Relaxed structures: NbNiAl2

In NbNiAl2, one Al atom in 18 (site 1 of 2) was replaced by Zn, Sn or Hg. All runs used one cell of 36 atoms, in which the atoms and the lattice relaxed.

Zn substituting for Al (site 1 of 2) in NbNiAl2 (I-4m2), 1 in 18, relaxed in PBE (VASP):
{"group": "I-4m2", "cell": {"a": 11.454, "c": 8.125}, "sites": [["Al", "2d", 0, 0.5, 0.75], ["Al", "8g", 0.1651, 0.1651, 0.5], ["Al", "8h", 0.1655, 0.3345, 0.25], ["Al", "8i", 0, 0.1636, 0.752], ["Al", "8i", 0, 0.3345, 0.9996], ["Nb", "2b", 0, 0, 0.5], ["Nb", "8g", 0.1693, 0.1693, 0], ["Nb", "8i", 0, 0.3313, 0.5025], ["Ni", "2c", 0, 0.5, 0.25], ["Ni", "8h", 0.1663, 0.3337, 0.75], ["Ni", "8i", 0, 0.1674, 0.2409], ["Zn", "2a", 0, 0, 0]]}

Sn substituting for Al (site 1 of 2) in NbNiAl2 (I-4m2), 1 in 18, relaxed in PBE (VASP):
{"group": "I-4m2", "cell": {"a": 11.446, "c": 8.273}, "sites": [["Al", "2d", 0, 0.5, 0.75], ["Al", "8g", 0.1658, 0.1658, 0.5], ["Al", "8h", 0.1698, 0.3302, 0.25], ["Al", "8i", 0, 0.175, 0.7458], ["Al", "8i", 0, 0.3332, 0.0031], ["Nb", "2b", 0, 0, 0.5], ["Nb", "8g", 0.1693, 0.1693, 0], ["Nb", "8i", 0, 0.3347, 0.4937], ["Ni", "2c", 0, 0.5, 0.25], ["Ni", "8h", 0.1651, 0.3349, 0.75], ["Ni", "8i", 0, 0.1676, 0.2585], ["Sn", "2a", 0, 0, 0]]}

Hg substituting for Al (site 1 of 2) in NbNiAl2 (I-4m2), 1 in 18, relaxed in PBE (VASP):
{"group": "I-4m2", "cell": {"a": 11.527, "c": 8.129}, "sites": [["Al", "2d", 0, 0.5, 0.75], ["Al", "8g", 0.1632, 0.1632, 0.5], ["Al", "8h", 0.1661, 0.3339, 0.25], ["Al", "8i", 0, 0.1689, 0.7508], ["Al", "8i", 0, 0.3351, 0.0022], ["Hg", "2a", 0, 0, 0], ["Nb", "2b", 0, 0, 0.5], ["Nb", "8g", 0.1743, 0.1743, 0], ["Nb", "8i", 0, 0.3312, 0.4998], ["Ni", "2c", 0, 0.5, 0.25], ["Ni", "8h", 0.1655, 0.3345, 0.75], ["Ni", "8i", 0, 0.1711, 0.2452]]}
